Mo3Ge2Si4 (C2/m)

The starting structure is that of MoSi2 (I4/mmm), with 1/3 of the Si replaced by Ge in one ordered arrangement.

PBE: plane-wave DFT (Quantum ESPRESSO), gave the structure
PET-OMat-S: machine-learned potential, relaxed for itself

Computing times, on virtual CPUs of a shared server
Method | k-points | One run
PBE (Quantum ESPRESSO) | 10×10×10 | 2.3 min on 16 CPUs
PET-OMat-S | n/a | under 1 s on 1 CPU
One run is the wall time to compute the 9-atom cell from scratch, at fixed geometry with those k-points, plus any analysis of its bands, orbitals and charges, which differs between methods.

The density of states is a broadened average over interpolated bands, and can be 20% or more from the value at the Fermi level itself. The orbitals' densities at the program's own Fermi level add up to more than the PBE density of states. Two such values in three are over 10% too low, and some by half.

Property | PBE | PET-OMat-S
Formation energy (eV/atom) | −0.356 | −0.345
Volume per atom (Å³) | 14.16 | 14.15
Bulk modulus (GPa) | n/a | 184
Density of states at E_F (states/eV per atom) | 0.11 | n/a

It has no band gap in PBE, and the states at the Fermi level are mainly Mo d.

At 0 K, PET-OMat-S finds no imaginary vibration in a supercell of 18 atoms.

The crystal is monoclinic (C2/m). Its primitive cell in extended XYZ format, in Å:
9
Lattice="0 -3.2584 0 -6.3144 1.6292 0.0188 -1.2697 1.6292 -6.1887" pbc="T T T"
Si -5.477 1.629 -6.175
Si -2.107 -1.629 0.005
Si -3.009 1.629 -4.111
Si -4.575 -1.629 -2.059
Ge -0.857 0 -4.164
Ge -6.727 0 -2.006
Mo -2.568 0 -2.034
Mo -5.016 0 -4.136
Mo 0 0 0